Computed properties of W4ReS9Te (Cm)

W4ReS9Te was modelled from Mo4ReS9Te (Cm; itself made from MoS2 by substitution) by replacing Mo by W.

The geometry is from r2SCAN+D3(BJ) (our DFT code, 500 eV cutoff) under symmetry constraints. Values from rVV10 (our DFT code) follow a separate relaxation.

Computing times, on virtual CPUs of a shared AMD EPYC server
Method | k-points | One run
r2SCAN+D3(BJ) (our DFT code) | 9×9×3 | 1.9 min on 4 CPUs
rVV10 (our DFT code) | 9×9×3 | 2.5 min on 2 CPUs
r2SCAN (our DFT code) | 9×9×3 | 2.2 min on 2 CPUs
mBEEF (VASP) | 9×9×3 | not given
HSEsol (our DFT code) | 9×9×3 | 2.2 min on 16 CPUs
HSE06+D3(BJ) (our DFT code) | 9×9×3 | 1.8 min on 16 CPUs
One run is the wall time to compute the 15-atom cell from scratch, at fixed geometry with those k-points, plus any analysis of its bands, orbitals and charges, which differs between methods.

r2SCAN+D3(BJ) tends to overstate a metal's moments. The formation energy's elemental references include the S8 molecule. The density of states is a broadened average over interpolated bands, and can be 20% or more from the value at the Fermi level itself. The spins were started parallel, and another order may lie lower.

The crystal is monoclinic (Cm). Its primitive cell in POSCAR format:
W4ReS9Te
1.0
0.574 -3.1811 0
8.6115 3.1961 0.1251
-0.8078 -0.1457 9.7019
S W Te Re
9 4 1 1
Direct
0.5296 0.0592 0.181
0.4018 0.8036 0.9523
0.6028 0.2055 0.5561
0.9283 0.8565 0.3764
0.8001 0.6001 0.152
0.1293 0.2587 0.9825
0.0006 0.0011 0.7533
0.3321 0.6641 0.569
0.2002 0.4004 0.346
0.9986 0.9972 0.0009
0.2009 0.4018 0.5915
0.3977 0.7954 0.1978
0.5979 0.1957 0.8033
0.7475 0.4949 0.8034
0.7969 0.5937 0.3964

Formation energy (eV/atom): r2SCAN+D3(BJ) gives −0.775, rVV10 gives −0.678
Spin moment per atom (μB): r2SCAN+D3(BJ) gives 0.06, rVV10 gives 0.05
Volume per atom (Å³): r2SCAN+D3(BJ) gives 18.93, rVV10 gives 19.54
Density of states within 0.4 eV of E_F (states/eV per atom): r2SCAN+D3(BJ) gives 0.24, rVV10 gives 0.35

It has no band gap in r2SCAN+D3(BJ), and the states at the Fermi level are mainly W d, S p and Re d. The hybrid HSE06+D3(BJ) in our DFT code disagrees on the volume per atom, giving 17.51 Å³.